La2BeSnO6 (R-3)

La2BeSnO6 was built from La2ZnSnO6 (R-3) by replacing Zn by Cu, then replacing Cu by Be.

How was it computed?
Structure relaxed by PBE in the program VASP. Relaxed separately: the machine-learned potential MACE-MPA-0.

Computing times, on virtual CPUs of a shared server
Method | k-points | One run
PBE (VASP) | 7×7×7 | 2.3 min on 2 CPUs
MACE-MPA-0 | n/a | under 1 s on 1 CPU
One run is the wall time to compute the 10-atom cell from scratch, at fixed geometry with those k-points, plus any analysis of its bands, orbitals and charges, which differs between methods.

A machine-learned potential finds that this structure, once disturbed, distorts and gains at least 73 meV per atom.

Where are the atoms?
The crystal is trigonal (R-3). Its primitive cell in POSCAR format:
La2BeSnO6
1.0
2.7909 1.6113 4.4717
-2.7909 1.6113 4.4717
0 -3.2227 4.4717
O Be Sn La
6 1 1 2
Direct
0.7372 0.3271 0.1939
0.1939 0.7372 0.3271
0.3271 0.1939 0.7372
0.2628 0.6729 0.8061
0.6729 0.8061 0.2628
0.8061 0.2628 0.6729
0.5 0.5 0.5
0 0 0
0.7477 0.7477 0.7477
0.2523 0.2523 0.2523

La has 3 O at 2.42 Å; Be has 6 O at 1.92 Å; Sn has 6 O at 2.08 Å.

What does the calculation predict?
Method | Band gap (eV) | Formation energy (eV/atom) | Volume per atom (Å³) | Harmonic-mean electron mass (m_e)
PBE | 3.73 | −2.626 | 12.07 | 0.716
MACE-MPA-0 | n/a | −2.778 | 12.06 | n/a

In PBE the gap is indirect; the valence edge is mainly O p.

What is known of its stability?
At 0 K, MACE-MPA-0 finds it unstable against strain.